Crystal record: Na2LaScSeS3 (Pm)

Na2LaScSeS3 was derived from Na2YScSe4 (P2/m) by replacing 75% of the Se by S in an ordered pattern, then replacing Y by La.

We optimised the atoms and lattice with plane-wave r2SCAN in our DFT code, keeping the symmetry. We then ran the hybrid HSE06 (our DFT code) on the result. For comparison we relaxed it with PBEsol (our DFT code).

Computing times, on virtual CPUs of a shared AMD EPYC server
Method | k-points | One run
r2SCAN (our DFT code) | 4×6×4 | 70 s on 1 CPU
PBEsol (our DFT code) | 4×6×4 | 39 s on 1 CPU
r2SCAN+SOC (our DFT code) | 4×6×4 | 90 s on 2 CPUs
HSE06 (our DFT code) | 2×4×2 | 48 s on 1 CPU
PBE0 (our DFT code) | 2×4×2 | 53 s on 1 CPU
One run is the wall time to compute the 8-atom cell from scratch, at fixed geometry with those k-points, plus any analysis of its bands, orbitals and charges, which differs between methods.

The formation energy's elemental references include the S8 molecule.

Property | r2SCAN | HSE06 | PBEsol
Band gap (eV) | 2.26 | 2.84 | 1.81
Formation energy (eV/atom) | −2.017 | n/a | −1.754
Volume per atom (Å³) | 23.62 | n/a | 23.00
Mean static permittivity | 17.2 | n/a | 18.0
Bulk modulus (GPa) | n/a | n/a | 45
Harmonic-mean hole mass (m_e) | 0.68 | n/a | 0.61

In r2SCAN the gap is direct; the valence edge is mainly S p and Se p; the conduction edge is mainly Sc d. TM in the program VASP has no result, as its relaxation didn't settle in 14 steps.

At 0 K, r2SCAN finds no imaginary vibration at the zone centre.

data_Na2LaScSeS3
_symmetry_space_group_name_H-M 'Pm'
_symmetry_Int_Tables_number 6
_cell_length_a 7.021
_cell_length_b 4.036
_cell_length_c 7.091
_cell_angle_alpha 90
_cell_angle_beta 109.91
_cell_angle_gamma 90
loop_
_atom_site_label
_atom_site_fract_x
_atom_site_fract_y
_atom_site_fract_z
Na1 0.0144 0 0.0019
Na2 0.4926 0.5 0.0021
Sc1 0.4958 0 0.4958
S1 0.2656 0 0.7219
S2 0.7258 0 0.2721
S3 0.279 0.5 0.2788
Se1 0.7281 0.5 0.7351
La1 0.9988 0.5 0.4923